Computed properties of RhCu3Ag (Cm)

RhCu3Ag was derived from RhCu4 (I4/m) by replacing 25% of the Cu by Ag in an ordered pattern.

Method
r2SCAN: meta-GGA DFT, gave the structure
PBEsol: plane-wave DFT, relaxed for itself
MACE-MPA-0: machine-learned potential, relaxed for itself

Computing times, on virtual CPUs of a shared AMD EPYC server
Method | k-points | One run
r2SCAN | 11×11×11 | 3.3 min on 1 CPU
PBEsol | 11×11×11 | 2 min on 1 CPU
r2SCAN (second run) | 11×11×11 | 2.2 min on 1 CPU
MACE-MPA-0 | n/a | under 1 s on 1 CPU
One run is the wall time to compute the 5-atom cell from scratch, at fixed geometry with those k-points, plus any analysis of its bands, orbitals and charges, which differs between methods.

The density of states is a broadened average over interpolated bands, and can be 20% or more from the value at the Fermi level itself.

Structure
The crystal is monoclinic (Cm). Its primitive cell in extended XYZ format, in Å:
5
Lattice="-2.8471 2.9335 1.9089 2.8471 -2.9335 1.9089 2.9388 3.0253 -1.9089" pbc="T T T"
Ag 2.375 1.193 0
Cu 0.572 1.746 1.909
Cu 1.244 3.623 0
Cu 1.747 -0.56 1.909
Rh 5.726 0.141 0

Properties
Property | r2SCAN | PBEsol | MACE-MPA-0
Formation energy (eV/atom) | 0.118 | 0.125 | 0.109
Volume per atom (Å³) | 13.16 | 12.93 | 13.72
Bulk modulus (GPa) | n/a | 173 | 132
Density of states within 0.4 eV of E_F (states/eV per atom) | 0.57 | 0.65 | n/a
Shear modulus (GPa) | n/a | 49 | 41
Debye temperature from elasticity (K) | n/a | 311 | 286

It has no band gap in r2SCAN, and the states at the Fermi level are mainly Rh d and Cu d.

Stability
At 0 K, r2SCAN finds no imaginary vibration at the zone centre. In r2SCAN it is unstable against its elements.